Computed properties of Sc2Hf3C4P (R3m)

Sc2Hf3C4P was built from Sc2Hf3C4N (R3m; itself made from HfC by substitution) by replacing N by P.

The geometry is from PBEsol (VASP, 520 eV cutoff) under symmetry constraints. Values from the machine-learned potential MACE-MPA-0 follow a separate relaxation.

Computing times, on virtual CPUs of a shared server
Method | k-points | One run
PBEsol (VASP) | 12×12×12 | 3.7 min on 12 CPUs
MACE-MPA-0 | n/a | under 1 s on 1 CPU
One run is the wall time to compute the 10-atom cell from scratch, at fixed geometry with those k-points, plus any analysis of its bands, orbitals and charges, which differs between methods.

The density of states is a broadened average over interpolated bands, and can be 20% or more from the value at the Fermi level itself. The formation energy's elemental references include diamond-cubic C and orthorhombic P.

Property | Method and value
Formation energy (eV/atom) | PBEsol gives −0.900, MACE-MPA-0 gives −0.893
Volume per atom (Å³) | PBEsol gives 13.30, MACE-MPA-0 gives 13.71
Bulk modulus (GPa) | MACE-MPA-0 gives 182
Density of states at E_F (states/eV per atom) | PBEsol gives 0.26

It has no band gap in PBEsol.

At 0 K, MACE-MPA-0 finds no imaginary vibration in a supercell of 40 atoms.

The crystal is trigonal (R3m). Its primitive cell in extended XYZ format, in Å:
10
Lattice="1.6503 2.8585 0 -1.6503 2.8585 0 0 -1.9056 14.0942" pbc="T T T"
C 0 3.811 1.227
C 0 1.906 7.279
C 0 3.811 9.899
C 0 0 12.674
P 0 0 4.202
Sc 0 3.811 6.029
Sc 0 1.906 11.282
Hf 0 3.811 13.876
Hf 0 1.906 2.415
Hf 0 0 8.635